Relaxed structures: Ga4Se3S

In Ga4Se3S, one Ga atom in 16 (site 1 of 4) was replaced by Al, Ge or Hg. All runs used one cell of 32 atoms, in which the atoms and the lattice relaxed.

Al substituting for Ga (site 1 of 4) in Ga4Se3S (P3m1), 1 in 16, relaxed in PBE+D3(BJ) (GPAW):
{"group": "P3m1", "cell": {"a": 7.469, "c": 15.937}, "sites": [["Al", "1a", 0, 0, 0.1596], ["Ga", "1a", 0, 0, 0.3164], ["Ga", "1c", "2/3", "1/3", 0.6753], ["Ga", "1c", "2/3", "1/3", 0.8289], ["Ga", "3d", 0.0022, 0.5011, 0.3244], ["Ga", "3d", 0.1668, 0.3335, 0.6753], ["Ga", "3d", 0.1669, 0.3338, 0.8289], ["Ga", "3d", 0.501, 0.002, 0.1703], ["S", "1c", "2/3", "1/3", 0.1036], ["S", "3d", 0.1665, 0.3329, 0.1038], ["Se", "1a", 0, 0, 0.5997], ["Se", "1a", 0, 0, 0.9042], ["Se", "1c", "2/3", "1/3", 0.3981], ["Se", "3d", 0.1648, 0.3296, 0.398], ["Se", "3d", 0.5, 0.0001, 0.5995], ["Se", "3d", 0.5, 0.0001, 0.9046]]}

Ge substituting for Ga (site 1 of 4) in Ga4Se3S (P3m1), 1 in 16, spin-polarized, relaxed in PBE+D3(BJ) (GPAW):
{"group": "P3m1", "cell": {"a": 7.509, "c": 15.878}, "sites": [["Ga", "1a", 0, 0, 0.3223], ["Ga", "1c", "2/3", "1/3", 0.6749], ["Ga", "1c", "2/3", "1/3", 0.8292], ["Ga", "3d", 0.0001, 0.5001, 0.3236], ["Ga", "3d", 0.0005, 0.5002, 0.1694], ["Ga", "3d", 0.1667, 0.3334, 0.6754], ["Ga", "3d", 0.1669, 0.3337, 0.8297], ["Ge", "1a", 0, 0, 0.159], ["S", "1c", "2/3", "1/3", 0.1042], ["S", "3d", 0.1738, 0.3477, 0.1012], ["Se", "1a", 0, 0, 0.6], ["Se", "1a", 0, 0, 0.9048], ["Se", "1c", "2/3", "1/3", 0.3986], ["Se", "3d", 0.0005, 0.5003, 0.5996], ["Se", "3d", 0.1669, 0.3338, 0.3987], ["Se", "3d", 0.5002, 0.0004, 0.9048]]}

Hg substituting for Ga (site 1 of 4) in Ga4Se3S (P3m1), 1 in 16, spin-polarized, relaxed in PBE+D3(BJ) (GPAW):
{"group": "P3m1", "cell": {"a": 7.535, "c": 15.663}, "sites": [["Ga", "1a", 0, 0, 0.3361], ["Ga", "1c", "2/3", "1/3", 0.6743], ["Ga", "1c", "2/3", "1/3", 0.8311], ["Ga", "3d", 0.0048, 0.5024, 0.3204], ["Ga", "3d", 0.012, 0.506, 0.1621], ["Ga", "3d", 0.1666, 0.3332, 0.8312], ["Ga", "3d", 0.1669, 0.3338, 0.6746], ["Hg", "1a", 0, 0, 0.1774], ["S", "1c", "2/3", "1/3", 0.1069], ["S", "3d", 0.1732, 0.3464, 0.0957], ["Se", "1a", 0, 0, 0.5992], ["Se", "1a", 0, 0, 0.9064], ["Se", "1c", "2/3", "1/3", 0.3931], ["Se", "3d", 0.1709, 0.3417, 0.4029], ["Se", "3d", 0.5, 0.0001, 0.5987], ["Se", "3d", 0.5001, 0.0003, 0.9062]]}
